Relaxed structures: Zr5Fe4Rh

Films of Zr5Fe4Rh with (101) faces were cut to different thicknesses. Each has the bulk's composition, and bare surfaces. Indices refer to the conventional cell of the ordered crystal (P4/mmm). On the cubic axes of the simpler crystal in which Fe and Rh aren't told apart, (101) is of the type {510}. The in-plane lattice was held at the bulk's, and all atoms relaxed.

Zr5Fe4Rh (P4/mmm), spin-polarized, relaxed in PBEsol:
{"group": "P4/mmm", "cell": {"a": 3.149, "c": 15.845}, "sites": [["Fe", "2h", 0.5, 0.5, 0.0985], ["Fe", "2h", 0.5, 0.5, 0.2975], ["Rh", "1d", 0.5, 0.5, 0.5], ["Zr", "1a", 0, 0, 0], ["Zr", "2g", 0, 0, 0.1969], ["Zr", "2g", 0, 0, 0.3931]]}

The (101) surface of Zr5Fe4Rh (P4/mmm), 6.2 Å film, spin-polarized, relaxed in PBEsol:
20
Lattice="16.1547 0 0 0 3.1487 0 0 0 18.5683" pbc="T T F"
Zr 9.365 0 6.717
Fe 1.439 1.574 6.785
Zr 12.52 0 7.04
Fe 3.878 1.574 7.044
Zr 15.627 0 7.742
Rh 7.77 1.574 8.01
Fe 10.75 1.574 8.124
Zr 2.447 0 8.562
Zr 5.543 0 8.555
Fe 13.749 1.574 8.792
Fe 0.565 1.574 9.776
Zr 8.77 0 10.013
Zr 11.867 0 10.006
Fe 3.564 1.574 10.444
Rh 6.543 1.574 10.558
Zr 14.841 0 10.826
Zr 1.794 0 11.528
Fe 10.435 1.574 11.525
Fe 12.874 1.574 11.784
Zr 4.948 0 11.851

The (101) surface of Zr5Fe4Rh (P4/mmm), 9.3 Å film, spin-polarized, relaxed in PBEsol:
30
Lattice="16.1547 0 0 0 3.1487 0 0 0 21.6566" pbc="T T F"
Zr 9.419 0 6.604
Fe 1.512 1.574 6.715
Zr 12.525 0 7.162
Fe 4.017 1.574 7.168
Zr 15.643 0 7.712
Rh 7.692 1.574 7.836
Fe 10.679 1.574 8.222
Zr 2.468 0 8.527
Zr 5.582 0 8.721
Fe 13.714 1.574 8.844
Fe 0.548 1.574 9.622
Zr 8.813 0 9.71
Zr 11.895 0 10.139
Fe 3.767 1.574 10.23
Zr 14.927 0 10.828
Rh 6.85 1.574 10.828
Fe 9.933 1.574 11.426
Zr 1.805 0 11.518
Zr 4.887 0 11.946
Fe 13.152 1.574 12.034
Fe 16.141 1.574 12.812
Zr 8.118 0 12.936
Zr 11.232 0 13.13
Fe 3.021 1.574 13.435
Rh 6.008 1.574 13.821
Zr 14.212 0 13.945
Zr 1.175 0 14.494
Fe 9.683 1.574 14.488
Fe 12.188 1.574 14.941
Zr 4.281 0 15.052

The (101) surface of Zr5Fe4Rh (P4/mmm), 12.4 Å film, spin-polarized, relaxed in PBEsol:
40
Lattice="16.1547 0 0 0 3.1487 0 0 0 24.7449" pbc="T T F"
Zr 9.488 0 6.576
Fe 1.561 1.574 6.713
Zr 12.572 0 7.19
Fe 4.042 1.574 7.175
Zr 15.689 0 7.717
Rh 7.729 1.574 7.785
Fe 10.706 1.574 8.241
Zr 2.506 0 8.543
Zr 5.61 0 8.706
Fe 13.743 1.574 8.868
Zr 8.856 0 9.642
Fe 0.573 1.574 9.627
Zr 11.911 0 10.181
Fe 3.813 1.574 10.266
Zr 14.94 0 10.819
Rh 6.855 1.574 10.773
Fe 10.01 1.574 11.437
Zr 1.836 0 11.529
Zr 4.929 0 11.984
Fe 13.102 1.574 12.034
Fe 16.139 1.574 12.711
Zr 8.157 0 12.761
Zr 11.25 0 13.216
Fe 3.076 1.574 13.308
Zr 14.301 0 13.926
Rh 6.231 1.574 13.972
Fe 9.273 1.574 14.479
Zr 1.175 0 14.564
Zr 4.231 0 15.103
Fe 12.513 1.574 15.118
Fe 15.498 1.574 15.877
Zr 7.476 0 16.038
Zr 10.58 0 16.202
Fe 2.38 1.574 16.504
Zr 13.552 0 17.028
Rh 5.358 1.574 16.96
Zr 0.514 0 17.555
Fe 9.044 1.574 17.569
Fe 11.525 1.574 18.032
Zr 3.598 0 18.169
